Relaxed structures: MgZn5S5Se

One point defect at a time was put into MgZn5S5Se: S-on-Se antisite; Zn-on-Se antisite; Se interstitial. The perfect cell has 48 atoms. Its lattice was held, and the atoms relaxed.

MgZn5S5Se (R3m), relaxed in r2SCAN+D4:
{"group": "R3m", "cell": {"a": 3.858, "c": 56.864}, "sites": [["Mg", "3a", 0, 0, 0.0005], ["S", "3a", 0, 0, 0.0435], ["S", "3a", 0, 0, 0.3184], ["S", "3a", 0, 0, 0.431], ["S", "3a", 0, 0, 0.5977], ["S", "3a", 0, 0, 0.8183], ["Se", "3a", 0, 0, 0.2075], ["Zn", "3a", 0, 0, 0.1646], ["Zn", "3a", 0, 0, 0.2774], ["Zn", "3a", 0, 0, 0.3901], ["Zn", "3a", 0, 0, 0.5568], ["Zn", "3a", 0, 0, 0.7774]]}

A neutral S-on-Se antisite in MgZn5S5Se (R3m), 48-atom cell, relaxed in HSE06:
{"group": "R3m", "cell": {"a": 7.79, "c": 57.348}, "sites": [["Mg", "3a", 0, 0, 0.0003], ["Mg", "9b", 0.1669, 0.3338, 0.3337], ["S", "3a", 0, 0, 0.0432], ["S", "3a", 0, 0, 0.208], ["S", "3a", 0, 0, 0.3186], ["S", "3a", 0, 0, 0.4313], ["S", "3a", 0, 0, 0.5976], ["S", "3a", 0, 0, 0.8184], ["S", "9b", 0.0002, 0.5001, 0.0433], ["S", "9b", 0.0022, 0.5011, 0.8188], ["S", "9b", 0.1667, 0.3335, 0.6517], ["S", "9b", 0.1668, 0.3336, 0.7643], ["S", "9b", 0.1674, 0.3348, 0.9307], ["Se", "9b", 0.1671, 0.3343, 0.541], ["Zn", "3a", 0, 0, 0.1664], ["Zn", "3a", 0, 0, 0.2777], ["Zn", "3a", 0, 0, 0.3902], ["Zn", "3a", 0, 0, 0.5567], ["Zn", "3a", 0, 0, 0.7774], ["Zn", "9b", 0.0003, 0.5002, 0.1648], ["Zn", "9b", 0.0011, 0.5005, 0.7777], ["Zn", "9b", 0.1667, 0.3335, 0.7233], ["Zn", "9b", 0.1669, 0.3337, 0.6105], ["Zn", "9b", 0.1713, 0.3426, 0.8896]]}

A neutral S-on-Se antisite in MgZn5S5Se (R3m), 48-atom cell, relaxed in PBEsol:
{"group": "R3m", "cell": {"a": 7.698, "c": 56.822}, "sites": [["Mg", "3a", 0, 0, 0.9996], ["Mg", "9b", 0.0006, 0.5003, 0.9995], ["S", "3a", 0, 0, 0.1816], ["S", "3a", 0, 0, 0.4027], ["S", "3a", 0, 0, 0.5684], ["S", "3a", 0, 0, 0.6819], ["S", "3a", 0, 0, 0.7922], ["S", "3a", 0, 0, 0.9563], ["S", "9b", 0.0001, 0.5001, 0.6822], ["S", "9b", 0.0002, 0.5001, 0.5687], ["S", "9b", 0.0016, 0.5008, 0.4029], ["S", "9b", 0.1668, 0.3336, 0.2895], ["S", "9b", 0.1678, 0.3357, 0.5145], ["Se", "9b", 0.0011, 0.5006, 0.7925], ["Zn", "3a", 0, 0, 0.2225], ["Zn", "3a", 0, 0, 0.4435], ["Zn", "3a", 0, 0, 0.6094], ["Zn", "3a", 0, 0, 0.7227], ["Zn", "3a", 0, 0, 0.8336], ["Zn", "9b", 0.0002, 0.5001, 0.6096], ["Zn", "9b", 0.0004, 0.5002, 0.7232], ["Zn", "9b", 0.0099, 0.5049, 0.4438], ["Zn", "9b", 0.1668, 0.3337, 0.1686], ["Zn", "9b", 0.1672, 0.3345, 0.5555]]}

A neutral S-on-Se antisite in MgZn5S5Se (R3m), 48-atom cell, relaxed in r2SCAN:
{"group": "R3m", "cell": {"a": 7.744, "c": 57.081}, "sites": [["Mg", "3a", 0, 0, 0.0003], ["Mg", "9b", 0.1669, 0.3338, 0.3337], ["S", "3a", 0, 0, 0.0434], ["S", "3a", 0, 0, 0.2079], ["S", "3a", 0, 0, 0.3184], ["S", "3a", 0, 0, 0.4315], ["S", "3a", 0, 0, 0.5974], ["S", "3a", 0, 0, 0.8184], ["S", "9b", 0.0002, 0.5001, 0.0435], ["S", "9b", 0.0022, 0.5011, 0.8188], ["S", "9b", 0.1667, 0.3335, 0.6514], ["S", "9b", 0.1668, 0.3336, 0.7645], ["S", "9b", 0.1674, 0.3348, 0.9305], ["Se", "9b", 0.1671, 0.3343, 0.5409], ["Zn", "3a", 0, 0, 0.1664], ["Zn", "3a", 0, 0, 0.2775], ["Zn", "3a", 0, 0, 0.3904], ["Zn", "3a", 0, 0, 0.5566], ["Zn", "3a", 0, 0, 0.7775], ["Zn", "9b", 0.0003, 0.5002, 0.1647], ["Zn", "9b", 0.0011, 0.5005, 0.7778], ["Zn", "9b", 0.1667, 0.3335, 0.7235], ["Zn", "9b", 0.1669, 0.3337, 0.6104], ["Zn", "9b", 0.1714, 0.3429, 0.8895]]}

A neutral S-on-Se antisite in MgZn5S5Se (R3m), 48-atom cell, relaxed in r2SCAN+D4:
{"group": "R3m", "cell": {"a": 7.716, "c": 56.864}, "sites": [["Mg", "3a", 0, 0, 0.9997], ["Mg", "9b", 0.0005, 0.5002, 0.9996], ["S", "3a", 0, 0, 0.1816], ["S", "3a", 0, 0, 0.4026], ["S", "3a", 0, 0, 0.5685], ["S", "3a", 0, 0, 0.6816], ["S", "3a", 0, 0, 0.7922], ["S", "3a", 0, 0, 0.9566], ["S", "9b", 0.0001, 0.5001, 0.6819], ["S", "9b", 0.0002, 0.5001, 0.5688], ["S", "9b", 0.0015, 0.5008, 0.4028], ["S", "9b", 0.1668, 0.3335, 0.2898], ["S", "9b", 0.1678, 0.3356, 0.5145], ["Se", "9b", 0.001, 0.5005, 0.7924], ["Zn", "3a", 0, 0, 0.2225], ["Zn", "3a", 0, 0, 0.4434], ["Zn", "3a", 0, 0, 0.6096], ["Zn", "3a", 0, 0, 0.7225], ["Zn", "3a", 0, 0, 0.8336], ["Zn", "9b", 0.0002, 0.5001, 0.6098], ["Zn", "9b", 0.0004, 0.5002, 0.723], ["Zn", "9b", 0.0096, 0.5048, 0.4438], ["Zn", "9b", 0.1668, 0.3337, 0.1686], ["Zn", "9b", 0.1672, 0.3344, 0.5556]]}

A neutral Zn-on-Se antisite in MgZn5S5Se (R3m), 48-atom cell, relaxed in HSE06:
{"group": "R3m", "cell": {"a": 7.79, "c": 57.348}, "sites": [["Mg", "3a", 0, 0, 0.0008], ["Mg", "9b", 0.0003, 0.5001, 0.0008], ["S", "3a", 0, 0, 0.0435], ["S", "3a", 0, 0, 0.319], ["S", "3a", 0, 0, 0.4298], ["S", "3a", 0, 0, 0.5984], ["S", "3a", 0, 0, 0.8184], ["S", "9b", 0.0003, 0.5002, 0.3193], ["S", "9b", 0.0005, 0.5002, 0.4307], ["S", "9b", 0.0018, 0.5009, 0.5989], ["S", "9b", 0.1671, 0.3341, 0.3766], ["S", "9b", 0.1696, 0.3392, 0.1506], ["Se", "9b", 0.167, 0.3339, 0.5413], ["Zn", "3a", 0, 0, 0.1617], ["Zn", "3a", 0, 0, 0.2033], ["Zn", "3a", 0, 0, 0.278], ["Zn", "3a", 0, 0, 0.3892], ["Zn", "3a", 0, 0, 0.5575], ["Zn", "3a", 0, 0, 0.7772], ["Zn", "9b", 0.0003, 0.5001, 0.3899], ["Zn", "9b", 0.0007, 0.5004, 0.1642], ["Zn", "9b", 0.0012, 0.5006, 0.2785], ["Zn", "9b", 0.0049, 0.5025, 0.5584], ["Zn", "9b", 0.1682, 0.3364, 0.1098]]}

A neutral Zn-on-Se antisite in MgZn5S5Se (R3m), 48-atom cell, relaxed in PBEsol:
{"group": "R3m", "cell": {"a": 7.698, "c": 56.822}, "sites": [["Mg", "3a", 0, 0, 0.9992], ["Mg", "9b", 0.1667, 0.3334, 0.3325], ["S", "3a", 0, 0, 0.1816], ["S", "3a", 0, 0, 0.4021], ["S", "3a", 0, 0, 0.5694], ["S", "3a", 0, 0, 0.6817], ["S", "3a", 0, 0, 0.9561], ["S", "9b", 0.0006, 0.5003, 0.9562], ["S", "9b", 0.0041, 0.502, 0.1821], ["S", "9b", 0.1668, 0.3335, 0.9022], ["S", "9b", 0.1668, 0.3336, 0.0148], ["S", "9b", 0.1672, 0.3344, 0.7353], ["Se", "9b", 0.0005, 0.5002, 0.7923], ["Zn", "3a", 0, 0, 0.2225], ["Zn", "3a", 0, 0, 0.4428], ["Zn", "3a", 0, 0, 0.6101], ["Zn", "3a", 0, 0, 0.7225], ["Zn", "3a", 0, 0, 0.7957], ["Zn", "3a", 0, 0, 0.8379], ["Zn", "9b", 0.0003, 0.5001, 0.8355], ["Zn", "9b", 0.0018, 0.5009, 0.223], ["Zn", "9b", 0.1667, 0.3334, 0.943], ["Zn", "9b", 0.1667, 0.3335, 0.7759], ["Zn", "9b", 0.1669, 0.3337, 0.0556]]}

A neutral Zn-on-Se antisite in MgZn5S5Se (R3m), 48-atom cell, relaxed in r2SCAN:
{"group": "R3m", "cell": {"a": 7.744, "c": 57.081}, "sites": [["Mg", "3a", 0, 0, 0.0007], ["Mg", "9b", 0.0001, 0.5001, 0.0007], ["S", "3a", 0, 0, 0.0437], ["S", "3a", 0, 0, 0.3186], ["S", "3a", 0, 0, 0.4304], ["S", "3a", 0, 0, 0.598], ["S", "3a", 0, 0, 0.8184], ["S", "9b", 0.0003, 0.5001, 0.3188], ["S", "9b", 0.0003, 0.5001, 0.431], ["S", "9b", 0.0012, 0.5006, 0.5982], ["S", "9b", 0.167, 0.3339, 0.3769], ["S", "9b", 0.1688, 0.3375, 0.1511], ["Se", "9b", 0.167, 0.3339, 0.5411], ["Zn", "3a", 0, 0, 0.1625], ["Zn", "3a", 0, 0, 0.2044], ["Zn", "3a", 0, 0, 0.2777], ["Zn", "3a", 0, 0, 0.3897], ["Zn", "3a", 0, 0, 0.5572], ["Zn", "3a", 0, 0, 0.7774], ["Zn", "9b", 0.0001, 0.5001, 0.3902], ["Zn", "9b", 0.0002, 0.5001, 0.1645], ["Zn", "9b", 0.0005, 0.5002, 0.5576], ["Zn", "9b", 0.0005, 0.5003, 0.278], ["Zn", "9b", 0.1677, 0.3353, 0.1103]]}

A neutral Zn-on-Se antisite in MgZn5S5Se (R3m), 48-atom cell, relaxed in r2SCAN+D4:
{"group": "R3m", "cell": {"a": 7.716, "c": 56.864}, "sites": [["Mg", "3a", 0, 0, 0.9993], ["Mg", "9b", 0.1667, 0.3334, 0.3326], ["S", "3a", 0, 0, 0.1816], ["S", "3a", 0, 0, 0.402], ["S", "3a", 0, 0, 0.5696], ["S", "3a", 0, 0, 0.6814], ["S", "3a", 0, 0, 0.9563], ["S", "9b", 0.0006, 0.5003, 0.9564], ["S", "9b", 0.0041, 0.5021, 0.1822], ["S", "9b", 0.1668, 0.3336, 0.0146], ["S", "9b", 0.1668, 0.3336, 0.9023], ["S", "9b", 0.1672, 0.3345, 0.7351], ["Se", "9b", 0.0006, 0.5003, 0.7922], ["Zn", "3a", 0, 0, 0.2226], ["Zn", "3a", 0, 0, 0.4428], ["Zn", "3a", 0, 0, 0.6103], ["Zn", "3a", 0, 0, 0.7223], ["Zn", "3a", 0, 0, 0.7956], ["Zn", "3a", 0, 0, 0.8375], ["Zn", "9b", 0.0002, 0.5001, 0.4424], ["Zn", "9b", 0.002, 0.501, 0.2231], ["Zn", "9b", 0.1667, 0.3335, 0.9431], ["Zn", "9b", 0.1667, 0.3335, 0.1689], ["Zn", "9b", 0.1669, 0.3338, 0.0554]]}

A neutral Se interstitial in MgZn5S5Se (R3m), 48-atom cell, relaxed in HSE06:
49
Lattice="3.895 -6.7463 0 -7.79 0 0 0.0001 -4.4975 -19.116" pbc="T T T"
Mg -3.796 -4.678 -18.836
S 2.112 -10.226 -18.268
S 0.145 -6.789 -18.329
S -1.84 -10.14 -18.197
S -3.766 -6.967 -18.138
Zn 0.108 -6.779 -15.972
Zn 2.069 -10.167 -15.935
Zn -1.868 -10.141 -15.879
Zn -3.792 -6.843 -15.838
S 0.112 -9.024 -15.196
S -5.744 -5.662 -15.172
S -1.84 -5.672 -15.179
S -3.809 -9.068 -15.098
Zn 0.08 -8.988 -12.868
Zn -1.864 -5.634 -12.854
Zn -3.826 -9.014 -12.786
Zn -5.775 -5.625 -12.846
Se -3.823 -6.743 -11.938
Se 0.073 -6.749 -11.933
Se -5.753 -3.373 -11.933
Se -1.893 -3.387 -11.938
Zn -3.855 -6.701 -9.498
Zn 0.041 -6.701 -9.489
Zn -5.8 -3.318 -9.493
Zn -1.905 -3.335 -9.505
S 1.988 -7.835 -8.764
S -3.855 -4.446 -8.769
S 0.042 -4.446 -8.756
S -1.91 -7.813 -8.739
Zn -3.874 -4.407 -6.453
Zn -1.951 -7.774 -6.403
Zn 1.979 -7.822 -6.436
Zn 0.016 -4.402 -6.42
S 1.97 -5.56 -5.752
S -1.935 -5.509 -5.669
S -3.894 -2.153 -5.678
S 0.02 -2.166 -5.653
Zn 2.098 -5.574 -3.468
Zn -2.081 -5.225 -3.372
Zn -3.983 -2.298 -3.384
Zn 0.032 -2.108 -3.305
S -3.86 -6.585 -2.583
S -5.917 -3.408 -2.579
S -2.005 -3.044 -2.513
Se 0.058 -5.633 -2.186
S -4.822 -0.848 -1.858
Mg -5.725 -3.472 -0.072
Mg -7.593 -0.044 -0.093
Mg -1.805 -3.429 -0.045

A neutral Se interstitial in MgZn5S5Se (R3m), 48-atom cell, relaxed in PBEsol:
49
Lattice="3.8492 -6.667 0 -7.6984 0 0 0.0001 -4.4447 -18.9406" pbc="T T T"
Mg -3.683 -4.664 -18.637
S 2.166 -10.128 -18.097
S 0.184 -6.728 -18.132
S -1.758 -10.046 -17.988
S -3.663 -6.938 -17.945
Zn 2.074 -10.057 -15.792
Zn 0.128 -6.711 -15.81
Zn -1.823 -10.033 -15.704
Zn -3.722 -6.778 -15.673
S 0.14 -8.93 -15.051
S -5.653 -5.611 -15.022
S -1.797 -5.612 -15.033
S -3.744 -8.976 -14.939
Zn 0.091 -8.884 -12.753
Zn -3.775 -8.914 -12.654
Zn -5.699 -5.564 -12.725
Zn -1.836 -5.571 -12.737
Se -3.771 -6.665 -11.817
Se 0.078 -6.672 -11.819
Se -1.868 -3.352 -11.817
Se -5.673 -3.336 -11.816
Zn -3.824 -6.61 -9.404
Zn 0.027 -6.612 -9.403
Zn -5.741 -3.268 -9.403
Zn -1.899 -3.288 -9.412
S -1.9 -7.71 -8.664
S 1.948 -7.734 -8.688
S -3.824 -4.384 -8.68
S 0.03 -4.383 -8.687
Zn -1.955 -7.662 -6.356
Zn 1.923 -7.716 -6.388
Zn -3.855 -4.335 -6.386
Zn -0.011 -4.331 -6.382
S 1.912 -5.48 -5.718
S -1.931 -5.426 -5.632
S -3.881 -2.107 -5.626
S -0.008 -2.124 -5.625
Zn 2.025 -5.516 -3.462
Zn -2.072 -5.135 -3.364
Zn -3.999 -2.231 -3.357
Zn -0.017 -2.057 -3.311
S -3.834 -6.486 -2.605
S -5.916 -3.366 -2.584
S -2.023 -2.973 -2.518
Se 0.028 -5.546 -2.134
S -4.855 -0.858 -1.786
Mg -5.615 -3.442 -0.084
Mg -1.722 -3.431 -0.073
Mg -7.412 -0.076 -0.135

A neutral Se interstitial in MgZn5S5Se (R3m), 48-atom cell, relaxed in r2SCAN:
49
Lattice="3.8722 -6.7069 0 -7.7444 0 0 0.0001 -4.4713 -19.027" pbc="T T T"
Mg -3.759 -4.648 -18.752
S 2.118 -10.162 -18.172
S 0.156 -6.752 -18.23
S -1.819 -10.081 -18.095
S -3.732 -6.925 -18.031
Zn 2.064 -10.107 -15.854
Zn 0.114 -6.739 -15.889
Zn -1.852 -10.082 -15.792
Zn -3.763 -6.802 -15.747
S 0.118 -8.971 -15.117
S -5.705 -5.629 -15.09
S -1.822 -5.637 -15.099
S -3.782 -9.016 -15.015
Zn 0.082 -8.934 -12.805
Zn -5.74 -5.591 -12.779
Zn -1.851 -5.6 -12.79
Zn -3.802 -8.96 -12.717
Se -3.799 -6.701 -11.876
Se 0.074 -6.709 -11.872
Se -5.717 -3.352 -11.87
Se -1.881 -3.366 -11.877
Zn -3.835 -6.659 -9.451
Zn -1.897 -3.315 -9.46
Zn 0.039 -6.66 -9.444
Zn -5.768 -3.295 -9.445
S -1.901 -7.765 -8.699
S 1.973 -7.789 -8.727
S -3.834 -4.418 -8.727
S 0.039 -4.418 -8.719
Zn 1.961 -7.776 -6.414
Zn -1.946 -7.723 -6.377
Zn -3.856 -4.377 -6.424
Zn 0.009 -4.374 -6.399
S 1.951 -5.527 -5.742
S -3.878 -2.136 -5.656
S -1.927 -5.473 -5.646
S 0.014 -2.152 -5.637
Zn 2.074 -5.56 -3.476
Zn -2.074 -5.184 -3.364
Zn -3.977 -2.286 -3.381
Zn 0.023 -2.093 -3.306
S -3.844 -6.544 -2.59
S -5.9 -3.406 -2.592
S -2.002 -3.015 -2.511
Se 0.055 -5.615 -2.187
S -4.819 -0.872 -1.843
Mg -5.675 -3.446 -0.079
Mg -7.533 -0.047 -0.102
Mg -1.787 -3.409 -0.045

A neutral Se interstitial in MgZn5S5Se (R3m), 48-atom cell, relaxed in r2SCAN+D4:
49
Lattice="3.858 -6.6822 0 -7.716 0 0 0.0001 -4.4548 -18.9547" pbc="T T T"
Mg -3.734 -4.64 -18.674
S 0.166 -6.734 -18.165
S 2.124 -10.132 -18.108
S -1.803 -10.048 -18.023
S -3.708 -6.911 -17.964
Zn 2.062 -10.072 -15.798
Zn 0.118 -6.717 -15.833
Zn -1.841 -10.047 -15.729
Zn -3.745 -6.781 -15.687
S 0.123 -8.941 -15.063
S -3.765 -8.986 -14.956
S -5.681 -5.612 -15.034
S -1.811 -5.619 -15.046
Zn 0.083 -8.902 -12.759
Zn -3.788 -8.929 -12.666
Zn -5.718 -5.571 -12.732
Zn -1.843 -5.581 -12.744
Se -3.783 -6.677 -11.829
Se 0.075 -6.685 -11.826
Se -1.874 -3.356 -11.831
Se -5.693 -3.34 -11.823
Zn -3.823 -6.632 -9.413
Zn 0.037 -6.633 -9.406
Zn -5.748 -3.28 -9.407
Zn -1.893 -3.302 -9.423
S 1.964 -7.759 -8.695
S -1.896 -7.734 -8.665
S -3.823 -4.4 -8.691
S 0.037 -4.399 -8.687
Zn -1.944 -7.689 -6.352
Zn 1.95 -7.746 -6.391
Zn -3.846 -4.357 -6.395
Zn 0.004 -4.353 -6.375
S 1.937 -5.505 -5.724
S -1.923 -5.449 -5.623
S -3.868 -2.123 -5.635
S 0.01 -2.141 -5.615
Zn 2.051 -5.546 -3.467
Zn -3.972 -2.266 -3.367
Zn -2.075 -5.155 -3.349
Zn 0.02 -2.079 -3.292
S -3.838 -6.514 -2.582
S -5.884 -3.395 -2.587
S -2.001 -2.99 -2.5
Se 0.046 -5.589 -2.167
S -4.82 -0.865 -1.824
Mg -5.643 -3.441 -0.086
Mg -7.489 -0.054 -0.109
Mg -1.769 -3.405 -0.05
